Crystal record: Fe3Mn2Ni7 (Pmmm)

This crystal was derived from Fe3Co2Ni7 (Pmmm; itself made from Ni3Fe by substitution) by replacing Co by Mn.

Method
VASP relaxed the cell in PBE, with PBE PAW potentials (Mn_pv, Fe, Ni), a 500 eV cutoff, Gaussian smearing of 0.1 eV. A copy was also relaxed with the machine-learned potential MACE-MPA-0.

Computing times, on virtual CPUs of a shared server
Method | k-points | One run
PBE (VASP) | 9×9×3 | 4.2 min on 12 CPUs
MACE-MPA-0 | n/a | under 1 s on 1 CPU
One run is the wall time to compute the 12-atom cell from scratch, at fixed geometry with those k-points, plus any analysis of its bands, orbitals and charges, which differs between methods.

The density of states is a broadened average over interpolated bands, and can be 20% or more from the value at the Fermi level itself. The formation energy's elemental references include antiferromagnetic fcc Mn. The spins were started parallel, and another order may lie lower.

Properties
Property | PBE | MACE-MPA-0
Formation energy (eV/atom) | −0.034 | −0.057
Spin moment per atom (μB) | 1.58 | n/a
Volume per atom (Å³) | 11.51 | 11.47
Bulk modulus (GPa) | n/a | 175
Density of states within 0.4 eV of E_F (states/eV per atom) | 1.02 | n/a

It has no band gap in PBE, and the states at the Fermi level are mainly Ni d and Fe d.

Stability
At 0 K, MACE-MPA-0 finds no imaginary vibration in a supercell of 48 atoms.

Structure
The crystal is orthorhombic (Pmmm). Its primitive cell in extended XYZ format, in Å:
12
Lattice="3.524 0 0 0 3.5894 0 0 0 10.918" pbc="T T T"
Fe 0 0 0
Fe 0 0 7.206
Fe 0 0 3.712
Mn 0 1.795 9.105
Mn 0 1.795 1.813
Ni 1.762 0 9.056
Ni 1.762 1.795 0
Ni 0 1.795 5.459
Ni 1.762 0 5.459
Ni 1.762 1.795 7.23
Ni 1.762 0 1.862
Ni 1.762 1.795 3.688